Relaxed structures: Sn3Si4Ge7

In Sn3Si4Ge7, one Si atom in 8 (site 4 of 4) was replaced by Al or Pb. All runs used one cell of 28 atoms, in which the atoms and the lattice relaxed.

Sn3Si4Ge7 (Imm2), relaxed in r2SCAN:
{"group": "Imm2", "cell": {"a": 4.084, "b": 4.084, "c": 40.751}, "sites": [["Ge", "2b", 0, 0.5, 0.0339], ["Ge", "2b", 0, 0.5, 0.1783], ["Ge", "2b", 0, 0.5, 0.3232], ["Ge", "2b", 0, 0.5, 0.4549], ["Ge", "2b", 0, 0.5, 0.6129], ["Ge", "2b", 0, 0.5, 0.7575], ["Ge", "2b", 0, 0.5, 0.8893], ["Si", "2a", 0, 0, 0.1456], ["Si", "2a", 0, 0, 0.2901], ["Si", "2a", 0, 0, 0.4224], ["Si", "2a", 0, 0, 0.8562], ["Sn", "2a", 0, 0, 0.5732], ["Sn", "2a", 0, 0, 0.7179], ["Sn", "2a", 0, 0, 0.9947]]}

Sn3Si4Ge7 (Imm2), relaxed in PBEsol:
{"group": "Imm2", "cell": {"a": 4.079, "b": 4.079, "c": 40.637}, "sites": [["Ge", "2b", 0, 0.5, 0.0338], ["Ge", "2b", 0, 0.5, 0.1783], ["Ge", "2b", 0, 0.5, 0.3233], ["Ge", "2b", 0, 0.5, 0.4547], ["Ge", "2b", 0, 0.5, 0.613], ["Ge", "2b", 0, 0.5, 0.7577], ["Ge", "2b", 0, 0.5, 0.8891], ["Si", "2a", 0, 0, 0.1457], ["Si", "2a", 0, 0, 0.2903], ["Si", "2a", 0, 0, 0.4221], ["Si", "2a", 0, 0, 0.8562], ["Sn", "2a", 0, 0, 0.5732], ["Sn", "2a", 0, 0, 0.718], ["Sn", "2a", 0, 0, 0.9945]]}

Sn3Si4Ge7 (Imm2), relaxed in HSE06:
{"group": "Imm2", "cell": {"a": 4.087, "b": 4.087, "c": 40.755}, "sites": [["Ge", "2b", 0, 0.5, 0.034], ["Ge", "2b", 0, 0.5, 0.1783], ["Ge", "2b", 0, 0.5, 0.3232], ["Ge", "2b", 0, 0.5, 0.4552], ["Ge", "2b", 0, 0.5, 0.6128], ["Ge", "2b", 0, 0.5, 0.7573], ["Ge", "2b", 0, 0.5, 0.8893], ["Si", "2a", 0, 0, 0.1455], ["Si", "2a", 0, 0, 0.29], ["Si", "2a", 0, 0, 0.4225], ["Si", "2a", 0, 0, 0.8562], ["Sn", "2a", 0, 0, 0.5731], ["Sn", "2a", 0, 0, 0.7178], ["Sn", "2a", 0, 0, 0.9948]]}

Sn3Si4Ge7 (Imm2), relaxed in r2SCANh:
{"group": "Imm2", "cell": {"a": 4.074, "b": 4.074, "c": 40.644}, "sites": [["Ge", "2b", 0, 0.5, 0.034], ["Ge", "2b", 0, 0.5, 0.1782], ["Ge", "2b", 0, 0.5, 0.3231], ["Ge", "2b", 0, 0.5, 0.4551], ["Ge", "2b", 0, 0.5, 0.6128], ["Ge", "2b", 0, 0.5, 0.7574], ["Ge", "2b", 0, 0.5, 0.8893], ["Si", "2a", 0, 0, 0.1455], ["Si", "2a", 0, 0, 0.29], ["Si", "2a", 0, 0, 0.4225], ["Si", "2a", 0, 0, 0.8562], ["Sn", "2a", 0, 0, 0.5731], ["Sn", "2a", 0, 0, 0.7178], ["Sn", "2a", 0, 0, 0.9948]]}

Al substituting for Si (site 4 of 4) in Sn3Si4Ge7 (Imm2), 1 in 8, relaxed in r2SCAN:
28
Lattice="4.0939 4.0849 0 4.0939 -4.0849 0 -2.047 -2.0424 -20.4759" pbc="T T T"
Sn 2.047 -2.042 -20.26
Sn 2.047 2.042 -20.261
Ge 2.087 -4.085 -18.615
Ge 2.007 0 -18.615
Si 0 0 -17.282
Al 4.094 0 -17.287
Ge 4.094 -2.073 -15.909
Ge 0 -2.012 -15.909
Si 2.047 -2.042 -14.572
Si 2.047 2.042 -14.571
Ge 2.026 -4.084 -13.223
Ge 2.067 -0.001 -13.223
Si 0 0 -11.893
Si 4.094 0 -11.86
Ge -0.003 -2.035 -10.549
Ge 4.097 -2.05 -10.549
Sn 2.047 -2.042 -8.935
Sn 2.047 2.042 -8.925
Ge 2.05 -0.005 -7.313
Ge 6.138 0.005 -7.313
Si 0 0 -5.98
Si 4.094 0 -5.975
Ge 4.108 -2.043 -4.645
Ge 4.08 2.043 -4.645
Sn 2.047 -2.042 -3.037
Sn 2.047 2.042 -2.985
Ge 2.047 -0.027 -1.404
Ge 6.14 0.027 -1.404

Al substituting for Si (site 4 of 4) in Sn3Si4Ge7 (Imm2), 1 in 8, relaxed in PBEsol:
28
Lattice="4.0877 4.0778 0 4.0876 -4.0778 0 -2.0438 -2.0389 -20.439" pbc="T T T"
Sn 2.044 -2.039 -20.219
Sn 2.044 2.039 -20.221
Ge 2.084 -4.078 -18.576
Ge 2.003 0 -18.576
Si 0 0 -17.246
Al 4.088 0 -17.25
Ge 4.088 -2.07 -15.877
Ge 0 -2.007 -15.877
Si 2.044 -2.039 -14.545
Si 2.044 2.039 -14.544
Ge 2.021 -4.077 -13.2
Ge 2.066 -0.001 -13.2
Si 0 0 -11.879
Si 4.088 0 -11.84
Ge -0.003 -2.03 -10.534
Ge 4.091 -2.048 -10.534
Sn 2.044 -2.039 -8.923
Sn 2.044 2.039 -8.91
Ge 2.047 -0.006 -7.3
Ge 6.128 0.006 -7.3
Si 0 0 -5.973
Si 4.088 0 -5.966
Ge 4.106 -2.04 -4.641
Ge 4.07 2.04 -4.641
Sn 2.044 -2.039 -3.039
Sn 2.044 2.039 -2.977
Ge 2.045 -0.031 -1.399
Ge 6.131 0.031 -1.399

Al substituting for Si (site 4 of 4) in Sn3Si4Ge7 (Imm2), 1 in 8, relaxed in HSE06:
28
Lattice="4.0867 4.0867 0 4.0869 -4.0869 0 -2.0434 -2.0434 -20.5387" pbc="T T T"
Sn 2.043 -2.043 -20.319
Sn 2.043 2.043 -20.32
Ge 2.084 -4.087 -18.676
Ge 2.003 0 -18.676
Si 0 0 -17.334
Al 4.087 0 -17.334
Ge 4.087 -2.075 -15.954
Ge 0 -2.012 -15.954
Si 2.043 -2.043 -14.611
Si 2.043 2.043 -14.61
Ge 2.022 -4.086 -13.259
Ge 2.065 -0.001 -13.259
Si 0 0 -11.927
Si 4.087 0 -11.891
Ge 4.089 -2.052 -10.577
Ge -0.002 -2.035 -10.577
Sn 2.043 -2.043 -8.96
Sn 2.043 2.043 -8.953
Ge 2.046 -0.004 -7.342
Ge 6.127 0.004 -7.342
Si 0 0 -6.002
Si 4.087 0 -5.997
Ge 4.099 -2.045 -4.666
Ge 4.074 2.044 -4.666
Sn 2.043 -2.043 -3.044
Sn 2.043 2.043 -2.998
Ge 2.044 -0.024 -1.417
Ge 6.13 0.024 -1.417

Pb substituting for Si (site 4 of 4) in Sn3Si4Ge7 (Imm2), 1 in 8, relaxed in r2SCAN:
28
Lattice="4.1264 4.1234 0 4.1263 -4.1233 0 -2.0632 -2.0617 -20.524" pbc="T T T"
Sn 2.063 -2.062 -20.409
Sn 2.063 2.062 -20.41
Ge 2.249 -4.124 -18.816
Ge 1.878 0 -18.816
Pb 4.126 0 -17.371
Si 0 0 -17.312
Ge 4.127 -2.196 -15.842
Ge 0 -1.927 -15.842
Si 2.063 -2.062 -14.521
Si 2.063 2.062 -14.519
Ge 2.028 -4.122 -13.181
Ge 2.098 -0.002 -13.181
Si 0 0 -11.871
Si 4.126 0 -11.815
Ge 4.132 -2.074 -10.523
Ge -0.005 -2.049 -10.523
Sn 2.063 -2.062 -8.932
Sn 2.063 2.062 -8.911
Ge 2.068 -0.011 -7.318
Ge 6.185 0.011 -7.318
Si 0 0 -6
Si 4.126 0 -5.992
Ge 4.156 -2.063 -4.673
Ge 4.096 2.063 -4.673
Sn 2.063 -2.062 -3.124
Sn 2.063 2.062 -3.01
Ge 2.064 -0.059 -1.478
Ge 6.189 0.059 -1.478

Pb substituting for Si (site 4 of 4) in Sn3Si4Ge7 (Imm2), 1 in 8, relaxed in PBEsol:
28
Lattice="4.1209 4.1172 0 4.121 -4.1172 0 -2.0605 -2.0586 -20.4679" pbc="T T T"
Sn 2.06 2.059 -20.351
Sn 2.06 -2.059 -20.349
Ge 2.251 -4.118 -18.758
Ge 1.87 0 -18.758
Si 0 0 -17.251
Pb 4.121 0 -17.318
Ge 4.122 -2.193 -15.786
Ge -0.001 -1.924 -15.786
Si 2.06 -2.059 -14.476
Si 2.06 2.059 -14.472
Ge 2.023 -4.115 -13.143
Ge 2.098 -0.002 -13.143
Si 0 0 -11.849
Si 4.121 0 -11.781
Ge 4.129 -2.074 -10.503
Ge -0.008 -2.043 -10.503
Sn 2.06 -2.059 -8.917
Sn 2.06 2.059 -8.889
Ge 2.066 -0.015 -7.302
Ge 6.175 0.015 -7.302
Si 0 0 -5.99
Si 4.121 0 -5.98
Ge 4.16 -2.061 -4.668
Ge 4.082 2.061 -4.668
Sn 2.06 -2.059 -3.132
Sn 2.06 2.059 -2.994
Ge 2.062 -0.068 -1.474
Ge 6.18 0.068 -1.474

Pb substituting for Si (site 4 of 4) in Sn3Si4Ge7 (Imm2), 1 in 8, relaxed in HSE06:
28
Lattice="4.1281 4.1252 0 4.128 -4.1251 0 -2.064 -2.0626 -20.5214" pbc="T T T"
Sn 2.064 -2.063 -20.409
Sn 2.064 2.063 -20.41
Ge 2.241 -4.125 -18.818
Ge 1.887 0 -18.818
Pb 4.128 0 -17.373
Si 0 0 -17.317
Ge 4.128 -2.193 -15.849
Ge 0 -1.932 -15.849
Si 2.064 -2.063 -14.522
Si 2.064 2.063 -14.521
Ge 2.03 -4.124 -13.18
Ge 2.098 -0.001 -13.18
Si 0 0 -11.868
Si 4.128 0 -11.813
Ge -0.004 -2.05 -10.516
Ge 4.132 -2.075 -10.516
Sn 2.064 -2.063 -8.925
Sn 2.064 2.063 -8.908
Ge 2.068 -0.009 -7.317
Ge 6.188 0.009 -7.317
Si 0 0 -5.995
Si 4.128 0 -5.988
Ge 4.155 -2.064 -4.665
Ge 4.101 2.064 -4.665
Sn 2.064 -2.063 -3.116
Sn 2.064 2.063 -3.011
Ge 2.065 -0.055 -1.477
Ge 6.191 0.055 -1.477

Pb substituting for Si (site 4 of 4) in Sn3Si4Ge7 (Imm2), 1 in 8, relaxed in r2SCANh:
28
Lattice="4.1149 4.1123 0 4.1148 -4.1122 0 -2.0575 -2.0562 -20.4673" pbc="T T T"
Sn 2.057 -2.056 -20.356
Sn 2.057 2.056 -20.357
Ge 2.237 -4.112 -18.769
Ge 1.878 0 -18.769
Si 0 0 -17.272
Pb 4.115 0 -17.327
Ge 4.115 -2.188 -15.807
Ge 0 -1.924 -15.807
Si 2.057 -2.056 -14.484
Si 2.057 2.056 -14.482
Ge 2.023 -4.111 -13.145
Ge 2.092 -0.001 -13.145
Si 0 0 -11.836
Si 4.115 0 -11.781
Ge 4.12 -2.068 -10.488
Ge -0.005 -2.044 -10.488
Sn 2.057 -2.056 -8.903
Sn 2.057 2.056 -8.883
Ge 2.062 -0.01 -7.296
Ge 6.168 0.011 -7.296
Si 0 0 -5.979
Si 4.115 0 -5.972
Ge 4.143 -2.058 -4.654
Ge 4.087 2.058 -4.654
Sn 2.057 -2.056 -3.11
Sn 2.057 2.056 -3.002
Ge 2.058 -0.056 -1.473
Ge 6.172 0.056 -1.473
